Relaxed structures: ZrTiSi2

Films of ZrTiSi2 with (100) faces were cut to different thicknesses. Each has the bulk's composition, and bare surfaces. Indices refer to the conventional cell of the ordered crystal (Pmn21). The in-plane lattice was held at the bulk's, and all atoms relaxed.

The (100) surface of ZrTiSi2 (Pmn21), 9.3 Å film, relaxed in PBE (Quantum ESPRESSO):
20
Lattice="6.7713 0 0 0 5.1823 0 0 0 20.4538" pbc="T T F"
Si 2.072 0.541 6.426
Si 5.223 2.005 6.428
Zr 6.262 4.581 6.599
Ti 2.88 3.188 6.723
Ti 3.892 0.626 8.327
Zr 0.511 1.961 8.319
Si 4.727 3.317 8.379
Si 1.486 4.476 8.382
Si 2.097 0.76 10.227
Si 5.289 1.859 10.227
Ti 2.909 3.278 10.227
Zr 6.274 4.535 10.227
Ti 3.892 0.626 12.126
Zr 0.511 1.961 12.135
Si 4.727 3.317 12.075
Si 1.486 4.476 12.072
Ti 2.88 3.188 13.73
Zr 6.262 4.581 13.855
Si 2.072 0.541 14.028
Si 5.223 2.005 14.026
